Magnetic moments of Nd2MnRu4C4 (Pbam)

The starting structure is that of Sc2Ru5B4 (Pbam), with Sc replaced by Nd, the Ru on one of its sites replaced by Mn, and B replaced by C.

Method
VASP relaxed the atoms and the lattice in PBE, with PBE PAW potentials (C, Mn_pv, Ru_pv, Nd_3), a 520 eV cutoff, Gaussian smearing of 0.1 eV and 3×3×9 k-points along the computed cell's own vectors. The spins are collinear and spin–orbit coupling is left out, so no moment has an orbital part. An atom's moment is the part within a sphere round it, so the atoms' moments needn't add up to the cell's. In a test, a search of spin orders like the one below ended with antiparallel spins for three in four known antiferromagnets, and with parallel ones for seven in eight ferromagnets.

Computing times, on virtual CPUs of a shared Intel Xeon server
Method | k-points | Work | Runs | Total CPU time
PBE (VASP) | 3×3×9 | 1 cell of 22 atoms, relaxed | 16 | 15 h
A total includes any relaxation, mostly from another method's geometry, and further runs for band edges, spin states, other properties or references, whose cells and meshes can differ.

The 4f electrons of Nd are frozen in the core, as in Nd³⁺, so no computed moment includes theirs. By Hund's rules the free ion has 3.27 μB, from spin and orbit together, and a crystal's field can lower that. The PBE formation energy is against the pure elements, each relaxed by the same method, and has no fitted corrections. In a test on known compounds, such values lay typically 0.05 eV per atom from measured enthalpies, and over 0.18 in one case of ten.

Structure
The crystal is orthorhombic, Pbam (No. 55), with a = 9.517 Å, b = 9.658 Å, c = 3.024 Å. These and the sites are of the conventional cell, and the computed one has 22 atoms.

Element | Site | Position | Spin moment in PBE, without the 4f electrons of Nd (μB)
C | 4h | 0.4880, 0.0719, 1/2 | 0.00
C | 4h | 0.3764, 0.4025, 1/2 | 0.00
Mn | 2a | 0, 0, 0 | 0.00
Ru | 4g | 0.2286, 0.4291, 0 | 0.00
Ru | 4g | 0.4375, 0.2132, 0 | 0.00
Nd | 4h | 0.1759, 0.1762, 1/2 | 0.00

Results
Net spin moment of the 22-atom cell, without the 4f electrons of Nd: PBE gives 0.00 μB
Formation energy: PBE gives 0.230 eV/atom
Volume: PBE gives 12.64 Å³ per atom

In PBE the state given has no atom with a moment of 0.1 μB or more, and no gap or one of under 0.1 eV. Its spins started with sizes of 4 μB on Mn. The crystal was first relaxed from a start with parallel spins, and one other pattern of signs was then tried at that geometry. That lay 13 meV per atom of Mn below the first state, so it was relaxed in its turn and is the one given. The first had parallel spins, with a net moment of 1.53 μB for this cell. An order that wasn't tried may lie lower. The relaxation kept the symmetry of the atoms and their starting spins. Any distortions of under 0.02 Å were then averaged out.

As the formation energy is positive, the crystal is unstable against its elements in this method.